Relaxed structures: Ga2SeS

One point defect at a time was put into Ga2SeS: Ga vacancy (site 8 of 8); Ga-on-Se antisite (site 4 of 4). The perfect cell has 48 atoms. Its lattice was held, and the atoms relaxed.

Ga2SeS (P3m1), relaxed in PBE+D3(BJ) (GPAW):
{"group": "P3m1", "cell": {"a": 3.695, "c": 31.26}, "sites": [["Ga", "1a", 0, 0, 0.2126], ["Ga", "1a", 0, 0, 0.2912], ["Ga", "1a", 0, 0, 0.7051], ["Ga", "1a", 0, 0, 0.7836], ["Ga", "1c", "2/3", "1/3", 0.0407], ["Ga", "1c", "2/3", "1/3", 0.463], ["Ga", "1c", "2/3", "1/3", 0.5414], ["Ga", "1c", "2/3", "1/3", 0.9624], ["S", "1a", 0, 0, 0.5752], ["S", "1b", "1/3", "2/3", 0.1788], ["S", "1b", "1/3", "2/3", 0.3249], ["S", "1b", "1/3", "2/3", 0.6714], ["Se", "1a", 0, 0, 0.0799], ["Se", "1a", 0, 0, 0.4239], ["Se", "1a", 0, 0, 0.9233], ["Se", "1b", "1/3", "2/3", 0.8228]]}

A neutral Ga vacancy (site 8 of 8) in Ga2SeS (P3m1), 48-atom cell, relaxed in PBE+D3(BJ) (GPAW):
{"group": "P31m", "cell": {"a": 6.399, "c": 31.26}, "sites": [["Ga", "1a", 0, 0, 0.2129], ["Ga", "1a", 0, 0, 0.2916], ["Ga", "1a", 0, 0, 0.6701], ["Ga", "2b", "1/3", "2/3", 0.2129], ["Ga", "2b", "1/3", "2/3", 0.2916], ["Ga", "2b", "1/3", "2/3", 0.7117], ["Ga", "2b", "1/3", "2/3", 0.7911], ["Ga", "3c", 0, 0.3307, 0.4651], ["Ga", "3c", 0, 0.3346, 0.0397], ["Ga", "3c", 0, 0.335, 0.9613], ["Ga", "3c", 0, 0.3363, 0.5437], ["S", "1a", 0, 0, 0.5783], ["S", "2b", "1/3", "2/3", 0.5775], ["S", "3c", 0, 0.6473, 0.67], ["S", "3c", 0, 0.6666, 0.3258], ["S", "3c", 0, 0.6667, 0.1794], ["Se", "1a", 0, 0, 0.0787], ["Se", "1a", 0, 0, 0.4254], ["Se", "1a", 0, 0, 0.923], ["Se", "2b", "1/3", "2/3", 0.0794], ["Se", "2b", "1/3", "2/3", 0.4266], ["Se", "2b", "1/3", "2/3", 0.9219], ["Se", "3c", 0, 0.7066, 0.8186]]}

A neutral Ga-on-Se antisite (site 4 of 4) in Ga2SeS (P3m1), 48-atom cell, spin-polarized, relaxed in PBE+D3(BJ) (GPAW):
{"group": "P31m", "cell": {"a": 6.399, "c": 31.26}, "sites": [["Ga", "1a", 0, 0, 0.7742], ["Ga", "3c", 0, 0.3334, 0.2918], ["Ga", "3c", 0, 0.3334, 0.2133], ["Ga", "3c", 0, 0.3838, 0.7848], ["Ga", "3c", 0, 0.3878, 0.7049], ["Ga", "3c", 0, 0.6658, 0.9644], ["Ga", "3c", 0, 0.6659, 0.5408], ["Ga", "3c", 0, 0.6661, 0.4624], ["Ga", "3c", 0, 0.6661, 0.0426], ["S", "1a", 0, 0, 0.1796], ["S", "1a", 0, 0, 0.3255], ["S", "1a", 0, 0, 0.6936], ["S", "2b", "1/3", "2/3", 0.1795], ["S", "2b", "1/3", "2/3", 0.3256], ["S", "2b", "1/3", "2/3", 0.6633], ["S", "3c", 0, 0.3317, 0.5745], ["Se", "2b", "1/3", "2/3", 0.8304], ["Se", "3c", 0, 0.3317, 0.9252], ["Se", "3c", 0, 0.3329, 0.4233], ["Se", "3c", 0, 0.333, 0.0817]]}
